Relaxed structures: CSi2

Films of CSi2 with (100) faces were cut to different thicknesses. Each has the bulk's composition, and bare surfaces. The in-plane lattice was held at the bulk's, and all atoms relaxed.

CSi2 (Imm2), relaxed in PBE (GPAW):
{"group": "Imm2", "cell": {"a": 3.232, "b": 10.141, "c": 4.807}, "sites": [["C", "4d", 0, 0.3262, 0.7468], ["Si", "2a", 0, 0, 0.7397], ["Si", "2b", 0, 0.5, 0.5771], ["Si", "4d", 0, 0.189, 0.4698]]}

CSi2 (Imm2), relaxed in RPBE (SIESTA):
{"group": "Imm2", "cell": {"a": 3.266, "b": 10.177, "c": 4.831}, "sites": [["C", "4d", 0, 0.3264, 0.2529], ["Si", "2a", 0, 0, 0.2588], ["Si", "2b", 0, 0.5, 0.4259], ["Si", "4d", 0, 0.1886, 0.5297]]}

The (100) surface of CSi2 (Imm2), 4.8 Å film, relaxed in PBE (GPAW):
18
Lattice="4.8069 0 0 0 10.1423 0 0 0 16.217" pbc="T T F"
Si 3.493 5.071 5.97
C 3.755 1.689 6.545
C 3.755 8.453 6.545
Si 4.412 0 6.637
Si 4.704 3.235 6.778
Si 4.704 6.907 6.778
Si 1.377 0 8.109
Si 2.651 1.931 8.109
C 1.325 3.366 8.109
Si 2.314 5.071 8.109
C 1.325 6.776 8.109
Si 2.651 8.211 8.109
Si 4.704 3.235 9.439
Si 4.704 6.907 9.439
Si 4.412 0 9.58
C 3.755 1.689 9.672
C 3.755 8.453 9.672
Si 3.493 5.071 10.247

The (100) surface of CSi2 (Imm2), 4.8 Å film, relaxed in RPBE (SIESTA):
18
Lattice="4.8311 0 0 0 10.176 0 0 0 16.217" pbc="T T F"
Si 3.501 5.088 5.921
C 3.768 1.7 6.533
C 3.768 8.476 6.533
Si 4.447 0 6.615
Si 4.728 3.261 6.769
Si 4.728 6.915 6.769
Si 1.382 0 8.109
Si 2.657 1.936 8.109
C 1.336 3.385 8.109
Si 2.351 5.088 8.109
C 1.336 6.791 8.109
Si 2.657 8.24 8.109
Si 4.728 3.261 9.448
Si 4.728 6.915 9.448
Si 4.447 0 9.602
C 3.768 1.7 9.684
C 3.768 8.476 9.684
Si 3.501 5.088 10.296

The (100) surface of CSi2 (Imm2), 6.4 Å film, relaxed in PBE (GPAW):
24
Lattice="4.8069 0 0 0 10.1423 0 0 0 17.8255" pbc="T T F"
Si 3.526 5.071 5.961
Si 4.426 0 6.627
C 3.747 1.684 6.63
C 3.747 8.458 6.63
Si 4.691 3.216 6.828
Si 4.691 6.926 6.828
Si 2.174 5.071 7.98
Si 1.32 0 8.073
Si 2.581 1.91 8.064
C 1.285 3.346 8.073
C 1.285 6.796 8.073
Si 2.581 8.232 8.064
Si 4.578 0 9.845
C 3.688 1.725 9.752
Si 0.177 3.161 9.762
Si 3.724 5.071 9.753
Si 0.177 6.981 9.762
C 3.688 8.417 9.752
Si 2.288 1.855 10.997
Si 2.288 8.287 10.997
C 1.343 3.387 11.196
Si 2.022 5.071 11.198
C 1.343 6.755 11.196
Si 1.122 0 11.865

The (100) surface of CSi2 (Imm2), 6.4 Å film, relaxed in RPBE (SIESTA):
24
Lattice="4.8311 0 0 0 10.176 0 0 0 17.8255" pbc="T T F"
Si 3.542 5.088 5.924
Si 4.451 0 6.607
C 3.754 1.692 6.597
C 3.754 8.484 6.597
Si 4.717 3.229 6.811
Si 4.717 6.946 6.811
Si 2.196 5.088 7.97
Si 1.325 0 8.065
Si 2.596 1.912 8.058
C 1.292 3.358 8.072
C 1.292 6.818 8.072
Si 2.596 8.264 8.058
C 3.708 1.73 9.754
Si 0.181 3.176 9.768
Si 3.74 5.088 9.76
Si 0.181 7 9.768
C 3.708 8.446 9.754
Si 4.611 0 9.855
Si 2.301 1.858 11.015
Si 2.301 8.317 11.015
C 1.339 3.396 11.229
Si 2.036 5.088 11.219
C 1.339 6.78 11.229
Si 1.126 0 11.902

The (100) surface of CSi2 (Imm2), 8.0 Å film, relaxed in PBE (GPAW):
30
Lattice="4.8069 0 0 0 10.1423 0 0 0 19.434" pbc="T T F"
Si 3.55 5.071 5.834
C 3.725 1.693 6.617
C 3.725 8.45 6.617
Si 4.376 0 6.651
Si 4.671 3.226 6.794
Si 4.671 6.916 6.794
Si 2.225 5.071 7.884
Si 1.331 0 8.045
Si 2.577 1.931 8.086
C 1.278 3.367 8.07
C 1.278 6.775 8.07
Si 2.577 8.211 8.086
Si 4.458 0 9.717
C 3.649 1.788 9.717
Si 0.196 3.213 9.717
Si 3.611 5.071 9.717
Si 0.196 6.929 9.717
C 3.649 8.354 9.717
Si 2.577 1.931 11.348
Si 2.577 8.211 11.348
Si 1.331 0 11.389
C 1.278 3.367 11.364
C 1.278 6.775 11.364
Si 2.225 5.071 11.55
Si 4.671 3.226 12.64
Si 4.671 6.916 12.64
Si 4.376 0 12.783
C 3.725 1.693 12.817
C 3.725 8.45 12.817
Si 3.55 5.071 13.6

The (100) surface of CSi2 (Imm2), 8.0 Å film, relaxed in RPBE (SIESTA):
30
Lattice="4.8311 0 0 0 10.176 0 0 0 19.434" pbc="T T F"
Si 3.565 5.088 5.796
Si 4.399 0 6.633
C 3.731 1.701 6.581
C 3.731 8.475 6.581
Si 4.697 3.239 6.774
Si 4.697 6.937 6.774
Si 2.244 5.088 7.873
Si 1.336 0 8.033
Si 2.591 1.936 8.075
C 1.285 3.379 8.062
C 1.285 6.797 8.062
Si 2.591 8.24 8.075
Si 4.49 0 9.717
C 3.669 1.793 9.717
Si 0.2 3.229 9.717
Si 3.632 5.088 9.717
Si 0.2 6.947 9.717
C 3.669 8.383 9.717
Si 1.336 0 11.401
Si 2.591 1.936 11.359
C 1.285 3.379 11.372
C 1.285 6.797 11.372
Si 2.591 8.24 11.359
Si 2.244 5.088 11.561
Si 4.697 3.239 12.66
Si 4.697 6.937 12.66
Si 4.399 0 12.801
C 3.731 1.701 12.853
C 3.731 8.475 12.853
Si 3.565 5.088 13.638

The (100) surface of CSi2 (Imm2), 9.7 Å film, relaxed in PBE (GPAW):
36
Lattice="4.8069 0 0 0 10.1423 0 0 0 21.0425" pbc="T T F"
Si 3.528 5.071 5.864
Si 4.384 0 6.616
C 3.722 1.696 6.623
C 3.722 8.446 6.623
Si 4.657 3.229 6.811
Si 4.657 6.913 6.811
Si 2.203 5.071 7.899
Si 1.345 0 7.974
Si 2.566 1.941 8.082
C 1.262 3.368 8.083
C 1.262 6.774 8.083
Si 2.566 8.201 8.082
Si 4.478 0 9.612
C 3.66 1.765 9.717
Si 0.184 3.185 9.732
Si 3.633 5.071 9.715
Si 0.184 6.957 9.732
C 3.66 8.377 9.717
Si 1.229 0 11.328
Si 2.588 1.886 11.31
C 1.257 3.306 11.325
C 1.257 6.836 11.325
Si 2.588 8.256 11.31
Si 2.074 5.071 11.431
C 3.666 1.703 12.96
Si 0.162 3.13 12.961
Si 0.162 7.012 12.961
C 3.666 8.44 12.96
Si 4.607 0 13.144
Si 3.749 5.071 13.068
Si 2.253 1.842 14.232
Si 2.253 8.3 14.232
C 1.318 3.375 14.419
Si 1.981 5.071 14.426
C 1.318 6.768 14.419
Si 1.124 0 15.179

The (100) surface of CSi2 (Imm2), 9.7 Å film, relaxed in RPBE (SIESTA):
36
Lattice="4.8311 0 0 0 10.176 0 0 0 21.0425" pbc="T T F"
Si 3.544 5.088 5.821
Si 4.407 0 6.591
C 3.727 1.705 6.581
C 3.727 8.471 6.581
Si 4.682 3.242 6.786
Si 4.682 6.934 6.786
Si 2.222 5.088 7.881
Si 1.35 0 7.957
Si 2.58 1.945 8.066
C 1.27 3.38 8.07
C 1.27 6.796 8.07
Si 2.58 8.231 8.066
Si 4.51 0 9.609
C 3.68 1.77 9.71
Si 0.187 3.2 9.727
Si 3.652 5.088 9.708
Si 0.187 6.976 9.727
C 3.68 8.406 9.71
Si 1.236 0 11.335
Si 2.602 1.888 11.315
C 1.265 3.318 11.332
C 1.265 6.858 11.332
Si 2.602 8.288 11.315
Si 2.094 5.088 11.433
C 3.685 1.708 12.973
Si 0.164 3.143 12.977
Si 0.164 7.033 12.977
C 3.685 8.468 12.973
Si 3.766 5.088 13.085
Si 4.637 0 13.161
Si 2.267 1.846 14.257
Si 2.267 8.329 14.257
C 1.311 3.383 14.462
Si 1.991 5.088 14.451
C 1.311 6.793 14.462
Si 1.129 0 15.222
